Relaxed structures: PtCoO2

Biaxial strain was applied to PtCoO2 in the (0001) plane. Positive strain is tensile. Indices refer to the conventional cell of the ordered crystal (R-3m). The atoms and the rest of the lattice relaxed, so that the only stress is the imposed one.

PtCoO2 (R-3m), relaxed in PBE+U (VASP):
{"group": "R-3m", "cell": {"a": 2.85, "c": 17.898}, "sites": [["Co", "3b", 0, 0, 0.5], ["O", "6c", 0, 0, 0.112], ["Pt", "3a", 0, 0, 0]]}

PtCoO2 (R-3m), +1.5% biaxial strain in the (0001) plane, relaxed in PBEsol (our DFT code):
{"group": "R-3m", "cell": {"a": 2.853, "c": 17.558}, "sites": [["Co", "3b", 0, 0, 0.5], ["O", "6c", 0, 0, 0.1129], ["Pt", "3a", 0, 0, 0]]}

PtCoO2 (R-3m), +1.5% biaxial strain in the (0001) plane, relaxed in PBE+U (VASP):
{"group": "R-3m", "cell": {"a": 2.892, "c": 17.788}, "sites": [["Co", "3b", 0, 0, 0.5], ["O", "6c", 0, 0, 0.1126], ["Pt", "3a", 0, 0, 0]]}

PtCoO2 (R-3m), +1.5% biaxial strain in the (0001) plane, relaxed in r2SCAN (our DFT code):
{"group": "R-3m", "cell": {"a": 2.865, "c": 17.668}, "sites": [["Co", "3b", 0, 0, 0.5], ["O", "6c", 0, 0, 0.1129], ["Pt", "3a", 0, 0, 0]]}

PtCoO2 (R-3m), +3% biaxial strain in the (0001) plane, relaxed in PBEsol (our DFT code):
{"group": "R-3m", "cell": {"a": 2.895, "c": 17.429}, "sites": [["Co", "3b", 0, 0, 0.5], ["O", "6c", 0, 0, 0.1136], ["Pt", "3a", 0, 0, 0]]}

PtCoO2 (R-3m), +3% biaxial strain in the (0001) plane, relaxed in PBE+U (VASP):
{"group": "R-3m", "cell": {"a": 2.935, "c": 17.682}, "sites": [["Co", "3b", 0, 0, 0.5], ["O", "6c", 0, 0, 0.1132], ["Pt", "3a", 0, 0, 0]]}

PtCoO2 (R-3m), +3% biaxial strain in the (0001) plane, relaxed in r2SCAN (our DFT code):
{"group": "R-3m", "cell": {"a": 2.908, "c": 17.557}, "sites": [["Co", "3b", 0, 0, 0.5], ["O", "6c", 0, 0, 0.1135], ["Pt", "3a", 0, 0, 0]]}

PtCoO2 (R-3m), +4.5% biaxial strain in the (0001) plane, relaxed in PBEsol (our DFT code):
{"group": "R-3m", "cell": {"a": 2.937, "c": 17.302}, "sites": [["Co", "3b", 0, 0, 0.5], ["O", "6c", 0, 0, 0.1142], ["Pt", "3a", 0, 0, 0]]}

PtCoO2 (R-3m), +4.5% biaxial strain in the (0001) plane, relaxed in PBE+U (VASP):
{"group": "R-3m", "cell": {"a": 2.978, "c": 17.58}, "sites": [["Co", "3b", 0, 0, 0.5], ["O", "6c", 0, 0, 0.1137], ["Pt", "3a", 0, 0, 0]]}

PtCoO2 (R-3m), +4.5% biaxial strain in the (0001) plane, relaxed in r2SCAN (our DFT code):
{"group": "R-3m", "cell": {"a": 2.95, "c": 17.448}, "sites": [["Co", "3b", 0, 0, 0.5], ["O", "6c", 0, 0, 0.1141], ["Pt", "3a", 0, 0, 0]]}

PtCoO2 (R-3m), +4.5% biaxial strain in the (0001) plane, other dimensions held, relaxed in PBEsol (our DFT code):
{"group": "R-3m", "cell": {"a": 2.937, "c": 17.694}, "sites": [["Co", "3b", 0, 0, 0.5], ["O", "6c", 0, 0, 0.1135], ["Pt", "3a", 0, 0, 0]]}

PtCoO2 (R-3m), +4.5% biaxial strain in the (0001) plane, other dimensions held, relaxed in PBE+U (VASP):
{"group": "R-3m", "cell": {"a": 2.978, "c": 17.898}, "sites": [["Co", "3b", 0, 0, 0.5], ["O", "6c", 0, 0, 0.1132], ["Pt", "3a", 0, 0, 0]]}

PtCoO2 (R-3m), +4.5% biaxial strain in the (0001) plane, other dimensions held, relaxed in r2SCAN (our DFT code):
{"group": "R-3m", "cell": {"a": 2.95, "c": 17.783}, "sites": [["Co", "3b", 0, 0, 0.5], ["O", "6c", 0, 0, 0.1136], ["Pt", "3a", 0, 0, 0]]}
